Relaxed structures: Zr3N2

The amount of Pb in Zr3N2 was varied, by putting it in place of one Zr atom in cells of 20 and 10 atoms. In each cell the atoms and the lattice relaxed.

Pb substituting for Zr in Zr3N2 (R-3c), 8.33% Pb, relaxed in r2SCAN (VASP):
{"group": "C2", "cell": {"a": 9.801, "b": 5.752, "c": 10.961, "beta": 105.35}, "sites": [["N", "4c", 0.0417, 0.8788, 0.633], ["N", "4c", 0.0557, 0.4094, 0.1455], ["N", "4c", 0.1976, 0.381, 0.6136], ["N", "4c", 0.2376, 0.8375, 0.1275], ["Pb", "2a", 0, 0.9964, 0], ["Zr", "2b", 0, 0.5577, 0.5], ["Zr", "4c", 0.0677, 0.2214, 0.7453], ["Zr", "4c", 0.1009, 0.7261, 0.2544], ["Zr", "4c", 0.1578, 0.5236, 0.998], ["Zr", "4c", 0.1627, 0.0427, 0.5005], ["Zr", "4c", 0.2413, 0.7025, 0.7453]]}

Pb substituting for Zr in Zr3N2 (R-3c), 8.33% Pb, relaxed in PBEsol (VASP):
{"group": "C2", "cell": {"a": 9.734, "b": 5.692, "c": 10.864, "beta": 105.36}, "sites": [["N", "4c", 0.0413, 0.8779, 0.6328], ["N", "4c", 0.0552, 0.4059, 0.1448], ["N", "4c", 0.1976, 0.3805, 0.6133], ["N", "4c", 0.2355, 0.843, 0.1279], ["Pb", "2a", 0, 0.0016, 0], ["Zr", "2b", 0, 0.5576, 0.5], ["Zr", "4c", 0.0693, 0.2192, 0.746], ["Zr", "4c", 0.1008, 0.7246, 0.2544], ["Zr", "4c", 0.1579, 0.5254, 0.9979], ["Zr", "4c", 0.1625, 0.0422, 0.5007], ["Zr", "4c", 0.2414, 0.7018, 0.7462]]}

Pb substituting for Zr in Zr3N2 (R-3c), 16.7% Pb, relaxed in r2SCAN (VASP):
10
Lattice="2.974 -4.8792 0.1536 -2.974 -4.8792 0.1536 0 3.4176 -5.421" pbc="T T T"
N 0.248 -3.246 -4.927
Zr 2.181 -3.039 -3.914
Zr -0.793 -1.593 -3.91
Zr -1.073 -4.756 -3.835
N 0.248 -6.265 -2.744
N -0.244 0.342 -2.64
Pb 0.748 -1.585 -1.278
Zr 0.951 -4.909 -1.166
Zr -2.023 -3.14 -1.238
N -0.244 -3.513 0.083

Pb substituting for Zr in Zr3N2 (R-3c), 16.7% Pb, relaxed in PBEsol (VASP):
10
Lattice="2.9273 -4.8524 0.148 -2.9273 -4.8524 0.148 0 3.394 -5.3736" pbc="T T T"
N 0.216 -3.193 -4.924
Zr 2.13 -3.05 -3.878
Zr -0.798 -1.564 -3.886
Zr -1.044 -4.733 -3.808
N 0.216 -6.273 -2.692
N -0.207 0.301 -2.626
Pb 0.771 -1.578 -1.269
Zr -2.002 -3.117 -1.242
Zr 0.925 -4.891 -1.149
N -0.207 -3.457 0.087
